Computed properties of SrPbCu2Sb2 (P-3m1)

This crystal was modelled from SrCaCu2As2 (P-3m1) by replacing Ca by Ba, then replacing Ba by Pb, then replacing As by Sb.

We optimised the atoms and lattice with plane-wave r2SCAN in our DFT code, keeping the symmetry. For comparison we relaxed it with the hybrid HSE06 (our DFT code), PBEsol (our DFT code) and the machine-learned potential PET-OMat-S.

Computing times, on virtual CPUs of a shared AMD EPYC server
Method | k-points | One run
r2SCAN (our DFT code) | 10×10×4 | 48 s on 1 CPU
r2SCAN (GPAW) | 10×10×4 | not given
PBEsol (our DFT code) | 10×10×4 | 37 s on 1 CPU
MS2 (GPAW) | 10×10×4 | not given
MN12-SX (VASP) | 8×8×4 | not given
HSE06 (our DFT code) | 8×8×3 | 48 s on 4 CPUs
PET-OMat-S | n/a | under 1 s on 1 CPU
One run is the wall time to compute the 6-atom cell from scratch, at fixed geometry with those k-points, plus any analysis of its bands, orbitals and charges, which differs between methods. MN12-SX (VASP) takes its exact exchange from every second k-point along each axis.

HSE06 tends to make a metal's bands too wide and its moments too large, so a GGA is often nearer to measurement. The density of states is a broadened average over interpolated bands, and can be 20% or more from the value at the Fermi level itself.

The crystal is trigonal (P-3m1). Its primitive cell in fractional coordinates:
a, b, c = 4.475, 4.475, 8.81 Å; α, β, γ = 90°, 90°, 120°
Pb 0 0 0.5
Cu 0.3333 0.6667 0.264
Cu 0.6667 0.3333 0.736
Sb 0.3333 0.6667 0.7494
Sb 0.6667 0.3333 0.2506
Sr 0 0 0

Property | r2SCAN | HSE06 | PBEsol | PET-OMat-S
Formation energy (eV/atom) | −0.390 | −0.423 | −0.313 | −0.316
Volume per atom (Å³) | 25.47 | 25.61 | 24.52 | 25.83
Bulk modulus (GPa) | n/a | 53 | 58 | 49
Density of states at E_F (states/eV per atom) | 0.15 | 0.08 | 0.18 | n/a
Shear modulus (GPa) | n/a | 31 | 28 | 27
Debye temperature from elasticity (K) | n/a | 233 | 223 | 218
Highest phonon at Γ (cm⁻¹) | 183 | 176 | 190 | 175

It has no band gap in r2SCAN. It has none in MN12-SX or HSE06 either.

At 0 K, r2SCAN finds no imaginary vibration at the zone centre.